Relaxed structures: HfIrCuAl

In HfIrCuAl, one Hf atom in 8 was replaced by V or Zr. All runs used one cell of 32 atoms, in which the atoms and the lattice relaxed.

HfIrCuAl (F-43m), relaxed in PBEsol (our DFT code):
{"group": "F-43m", "cell": {"a": 6.228}, "sites": [["Al", "4b", 0, 0, 0.5], ["Cu", "4c", 0.25, 0.25, 0.25], ["Hf", "4a", 0, 0, 0], ["Ir", "4d", 0.25, 0.25, 0.75]]}

HfIrCuAl (F-43m), relaxed in r2SCAN+SOC (our DFT code):
{"group": "F-43m", "cell": {"a": 6.249}, "sites": [["Al", "4b", 0, 0, 0.5], ["Cu", "4c", 0.25, 0.25, 0.25], ["Hf", "4a", 0, 0, 0], ["Ir", "4d", 0.25, 0.25, 0.75]]}

HfIrCuAl (F-43m), relaxed in mBEEF (VASP):
{"group": "F-43m", "cell": {"a": 6.2}, "sites": [["Al", "4b", 0, 0, 0.5], ["Cu", "4c", 0.25, 0.25, 0.25], ["Hf", "4a", 0, 0, 0], ["Ir", "4d", 0.25, 0.25, 0.75]]}

HfIrCuAl (F-43m), relaxed in HSE06 (our DFT code):
{"group": "F-43m", "cell": {"a": 6.264}, "sites": [["Al", "4b", 0, 0, 0.5], ["Cu", "4c", 0.25, 0.25, 0.25], ["Hf", "4a", 0, 0, 0], ["Ir", "4d", 0.25, 0.25, 0.75]]}

V substituting for Hf in HfIrCuAl (F-43m), 1 in 8, relaxed in r2SCAN (our DFT code):
{"group": "F-43m", "cell": {"a": 12.438}, "sites": [["Al", "4c", 0.25, 0.25, 0.25], ["Al", "4d", 0.25, 0.25, 0.75], ["Al", "24f", 0, 0, 0.2498], ["Cu", "16e", 0.1189, 0.1189, 0.8811], ["Cu", "16e", 0.1243, 0.1243, 0.3757], ["Hf", "4b", 0, 0, 0.5], ["Hf", "24g", 0.0002, 0.25, 0.25], ["Ir", "16e", 0.1184, 0.1184, 0.1184], ["Ir", "16e", 0.1248, 0.1248, 0.6248], ["V", "4a", 0, 0, 0]]}

V substituting for Hf in HfIrCuAl (F-43m), 1 in 8, relaxed in PBEsol (our DFT code):
{"group": "F-43m", "cell": {"a": 12.391}, "sites": [["Al", "4c", 0.25, 0.25, 0.25], ["Al", "4d", 0.25, 0.25, 0.75], ["Al", "24f", 0, 0, 0.2497], ["Cu", "16e", 0.119, 0.119, 0.881], ["Cu", "16e", 0.1246, 0.1246, 0.3754], ["Hf", "4b", 0, 0, 0.5], ["Hf", "24g", 0.0002, 0.25, 0.25], ["Ir", "16e", 0.1186, 0.1186, 0.1186], ["Ir", "16e", 0.1248, 0.1248, 0.6248], ["V", "4a", 0, 0, 0]]}

V substituting for Hf in HfIrCuAl (F-43m), 1 in 8, relaxed in r2SCAN+SOC (our DFT code):
{"group": "F-43m", "cell": {"a": 12.432}, "sites": [["Al", "4c", 0.25, 0.25, 0.25], ["Al", "4d", 0.25, 0.25, 0.75], ["Al", "24f", 0, 0, 0.2498], ["Cu", "16e", 0.1191, 0.1191, 0.8809], ["Cu", "16e", 0.1242, 0.1242, 0.3758], ["Hf", "4b", 0, 0, 0.5], ["Hf", "24g", 0.0003, 0.25, 0.25], ["Ir", "16e", 0.1184, 0.1184, 0.1184], ["Ir", "16e", 0.1249, 0.1249, 0.6249], ["V", "4a", 0, 0, 0]]}

V substituting for Hf in HfIrCuAl (F-43m), 1 in 8, relaxed in mBEEF (VASP):
{"group": "F-43m", "cell": {"a": 12.336}, "sites": [["Al", "4c", 0.25, 0.25, 0.25], ["Al", "4d", 0.25, 0.25, 0.75], ["Al", "24f", 0, 0, 0.2496], ["Cu", "16e", 0.1188, 0.1188, 0.8812], ["Cu", "16e", 0.1241, 0.1241, 0.3759], ["Hf", "4b", 0, 0, 0.5], ["Hf", "24g", 0.0001, 0.25, 0.75], ["Ir", "16e", 0.1196, 0.1196, 0.1196], ["Ir", "16e", 0.1248, 0.1248, 0.6248], ["V", "4a", 0, 0, 0]]}

V substituting for Hf in HfIrCuAl (F-43m), 1 in 8, relaxed in HSE06 (our DFT code):
{"group": "F-43m", "cell": {"a": 12.458}, "sites": [["Al", "4c", 0.25, 0.25, 0.25], ["Al", "4d", 0.25, 0.25, 0.75], ["Al", "24f", 0, 0, 0.25], ["Cu", "16e", 0.1188, 0.1188, 0.8812], ["Cu", "16e", 0.1238, 0.1238, 0.3762], ["Hf", "4b", 0, 0, 0.5], ["Hf", "24g", 0, 0.25, 0.75], ["Ir", "16e", 0.1179, 0.1179, 0.1179], ["Ir", "16e", 0.1248, 0.1248, 0.6248], ["V", "4a", 0, 0, 0]]}

Zr substituting for Hf in HfIrCuAl (F-43m), 1 in 8, relaxed in r2SCAN (our DFT code):
{"group": "F-43m", "cell": {"a": 12.513}, "sites": [["Al", "4c", 0.25, 0.25, 0.25], ["Al", "4d", 0.25, 0.25, 0.75], ["Al", "24f", 0, 0, 0.2503], ["Cu", "16e", 0.1249, 0.1249, 0.3751], ["Cu", "16e", 0.1264, 0.1264, 0.8736], ["Hf", "4b", 0, 0, 0.5], ["Hf", "24g", 0.0002, 0.25, 0.25], ["Ir", "16e", 0.125, 0.125, 0.625], ["Ir", "16e", 0.1256, 0.1256, 0.1256], ["Zr", "4a", 0, 0, 0]]}

Zr substituting for Hf in HfIrCuAl (F-43m), 1 in 8, relaxed in PBEsol (our DFT code):
{"group": "F-43m", "cell": {"a": 12.464}, "sites": [["Al", "4c", 0.25, 0.25, 0.25], ["Al", "4d", 0.25, 0.25, 0.75], ["Al", "24f", 0, 0, 0.2501], ["Cu", "16e", 0.1249, 0.1249, 0.3751], ["Cu", "16e", 0.1263, 0.1263, 0.8737], ["Hf", "4b", 0, 0, 0.5], ["Hf", "24g", 0.0002, 0.25, 0.25], ["Ir", "16e", 0.125, 0.125, 0.625], ["Ir", "16e", 0.1255, 0.1255, 0.1255], ["Zr", "4a", 0, 0, 0]]}

Zr substituting for Hf in HfIrCuAl (F-43m), 1 in 8, relaxed in r2SCAN+SOC (our DFT code):
{"group": "F-43m", "cell": {"a": 12.509}, "sites": [["Al", "4c", 0.25, 0.25, 0.25], ["Al", "4d", 0.25, 0.25, 0.75], ["Al", "24f", 0, 0, 0.2503], ["Cu", "16e", 0.1249, 0.1249, 0.3751], ["Cu", "16e", 0.1265, 0.1265, 0.8735], ["Hf", "4b", 0, 0, 0.5], ["Hf", "24g", 0.0002, 0.25, 0.25], ["Ir", "16e", 0.125, 0.125, 0.625], ["Ir", "16e", 0.1256, 0.1256, 0.1256], ["Zr", "4a", 0, 0, 0]]}

Zr substituting for Hf in HfIrCuAl (F-43m), 1 in 8, relaxed in mBEEF (VASP):
{"group": "F-43m", "cell": {"a": 12.41}, "sites": [["Al", "4c", 0.25, 0.25, 0.25], ["Al", "4d", 0.25, 0.25, 0.75], ["Al", "24f", 0, 0, 0.2503], ["Cu", "16e", 0.1249, 0.1249, 0.3751], ["Cu", "16e", 0.127, 0.127, 0.873], ["Hf", "4b", 0, 0, 0.5], ["Hf", "24g", 0.0003, 0.25, 0.25], ["Ir", "16e", 0.125, 0.125, 0.625], ["Ir", "16e", 0.1258, 0.1258, 0.1258], ["Zr", "4a", 0, 0, 0]]}

Zr substituting for Hf in HfIrCuAl (F-43m), 1 in 8, relaxed in HSE06 (our DFT code):
{"group": "F-43m", "cell": {"a": 12.534}, "sites": [["Al", "4c", 0.25, 0.25, 0.25], ["Al", "4d", 0.25, 0.25, 0.75], ["Al", "24f", 0, 0, 0.2502], ["Cu", "16e", 0.1249, 0.1249, 0.3751], ["Cu", "16e", 0.1259, 0.1259, 0.8741], ["Hf", "4b", 0, 0, 0.5], ["Hf", "24g", 0.0001, 0.25, 0.25], ["Ir", "16e", 0.125, 0.125, 0.625], ["Ir", "16e", 0.1254, 0.1254, 0.1254], ["Zr", "4a", 0, 0, 0]]}
